Relaxed structures: Y6TeO12

In Y6TeO12, every Y atom was replaced by Al, Gd or Lu. Each began in the structure of Y6TeO12, and the atoms and the lattice relaxed within its symmetry.

Y6TeO12 (R-3), relaxed in PBEsol:
{"group": "R-3", "cell": {"a": 9.733, "c": 9.292}, "sites": [["O", "18f", 0.0322, 0.8081, 0.4012], ["O", "18f", 0.0418, 0.8545, 0.8884], ["Te", "3a", 0, 0, 0], ["Y", "18f", 0.0415, 0.788, 0.6434]]}

Y6TeO12 (R-3), relaxed in r2SCAN:
{"group": "R-3", "cell": {"a": 9.784, "c": 9.334}, "sites": [["O", "18f", 0.0318, 0.8076, 0.4011], ["O", "18f", 0.0408, 0.8559, 0.8888], ["Te", "3a", 0, 0, 0], ["Y", "18f", 0.0415, 0.7883, 0.6441]]}

Y6TeO12 (R-3), relaxed in HSE06:
{"group": "R-3", "cell": {"a": 9.765, "c": 9.315}, "sites": [["O", "18f", 0.0315, 0.8073, 0.4012], ["O", "18f", 0.0394, 0.8556, 0.8891], ["Te", "3a", 0, 0, 0], ["Y", "18f", 0.0411, 0.7883, 0.644]]}

Y6TeO12 (R-3), relaxed in HSEsol:
{"group": "R-3", "cell": {"a": 9.689, "c": 9.243}, "sites": [["O", "18f", 0.0322, 0.8078, 0.4013], ["O", "18f", 0.0409, 0.856, 0.8891], ["Te", "3a", 0, 0, 0], ["Y", "18f", 0.0417, 0.7883, 0.6441]]}

Al6TeO12 (R-3), relaxed in HSEsol:
{"group": "R-3", "cell": {"a": 8.56, "c": 7.971}, "sites": [["Al", "18f", 0.018, 0.7805, 0.6353], ["O", "18f", 0.0001, 0.1861, 0.1272], ["O", "18f", 0.0116, 0.8037, 0.3872], ["Te", "3a", 0, 0, 0]]}

Gd6TeO12 (R-3), spin-polarized, relaxed in r2SCAN:
{"group": "R-3", "cell": {"a": 9.925, "c": 9.48}, "sites": [["Gd", "18f", 0.0433, 0.7892, 0.6449], ["O", "18f", 0.0336, 0.8088, 0.4021], ["O", "18f", 0.0414, 0.8584, 0.89], ["Te", "3a", 0, 0, 0]]}

Gd6TeO12 (R-3), spin-polarized, relaxed in HSE06:
{"group": "R-3", "cell": {"a": 9.924, "c": 9.483}, "sites": [["Gd", "18f", 0.0429, 0.7892, 0.6448], ["O", "18f", 0.0335, 0.8084, 0.4023], ["O", "18f", 0.04, 0.8584, 0.8904], ["Te", "3a", 0, 0, 0]]}

Gd6TeO12 (R-3), spin-polarized, relaxed in HSEsol:
{"group": "R-3", "cell": {"a": 9.841, "c": 9.402}, "sites": [["Gd", "18f", 0.0434, 0.7892, 0.6448], ["O", "18f", 0.0341, 0.8089, 0.4024], ["O", "18f", 0.0412, 0.8586, 0.8903], ["Te", "3a", 0, 0, 0]]}

Lu6TeO12 (R-3), relaxed in PBEsol:
{"group": "R-3", "cell": {"a": 9.585, "c": 9.106}, "sites": [["Lu", "18f", 0.0399, 0.7867, 0.6419], ["O", "18f", 0.0309, 0.8089, 0.3993], ["O", "18f", 0.0394, 0.8503, 0.8866], ["Te", "3a", 0, 0, 0]]}

Lu6TeO12 (R-3), relaxed in r2SCAN:
{"group": "R-3", "cell": {"a": 9.616, "c": 9.131}, "sites": [["Lu", "18f", 0.0398, 0.787, 0.6425], ["O", "18f", 0.0305, 0.8084, 0.3992], ["O", "18f", 0.0382, 0.8513, 0.887], ["Te", "3a", 0, 0, 0]]}

Lu6TeO12 (R-3), relaxed in HSE06:
{"group": "R-3", "cell": {"a": 9.637, "c": 9.158}, "sites": [["Lu", "18f", 0.0396, 0.7873, 0.6428], ["O", "18f", 0.0304, 0.8079, 0.3997], ["O", "18f", 0.037, 0.8519, 0.8875], ["Te", "3a", 0, 0, 0]]}

Lu6TeO12 (R-3), relaxed in HSEsol:
{"group": "R-3", "cell": {"a": 9.554, "c": 9.076}, "sites": [["Lu", "18f", 0.0401, 0.7872, 0.6428], ["O", "18f", 0.031, 0.8084, 0.3997], ["O", "18f", 0.0386, 0.8522, 0.8875], ["Te", "3a", 0, 0, 0]]}

Lu6TeO12 (R-3), held on the lattice of Y6TeO12, relaxed in PBEsol:
{"group": "R-3", "cell": {"a": 9.733, "c": 9.292}, "sites": [["Lu", "18f", 0.0382, 0.7868, 0.6413], ["O", "18f", 0.0296, 0.8072, 0.4002], ["O", "18f", 0.0335, 0.8478, 0.887], ["Te", "3a", 0, 0, 0]]}

Lu6TeO12 (R-3), held on the lattice of Y6TeO12, relaxed in r2SCAN:
{"group": "R-3", "cell": {"a": 9.784, "c": 9.334}, "sites": [["Lu", "18f", 0.0379, 0.7871, 0.6419], ["O", "18f", 0.029, 0.8066, 0.4], ["O", "18f", 0.0318, 0.8486, 0.8874], ["Te", "3a", 0, 0, 0]]}

Lu6TeO12 (R-3), held on the lattice of Y6TeO12, relaxed in HSE06:
{"group": "R-3", "cell": {"a": 9.764, "c": 9.316}, "sites": [["Lu", "18f", 0.0382, 0.7873, 0.6422], ["O", "18f", 0.0293, 0.8065, 0.4003], ["O", "18f", 0.0321, 0.8499, 0.8879], ["Te", "3a", 0, 0, 0]]}

Lu6TeO12 (R-3), held on the lattice of Y6TeO12, relaxed in HSEsol:
{"group": "R-3", "cell": {"a": 9.689, "c": 9.243}, "sites": [["Lu", "18f", 0.0387, 0.7872, 0.6422], ["O", "18f", 0.0298, 0.8069, 0.4004], ["O", "18f", 0.0335, 0.8502, 0.8879], ["Te", "3a", 0, 0, 0]]}
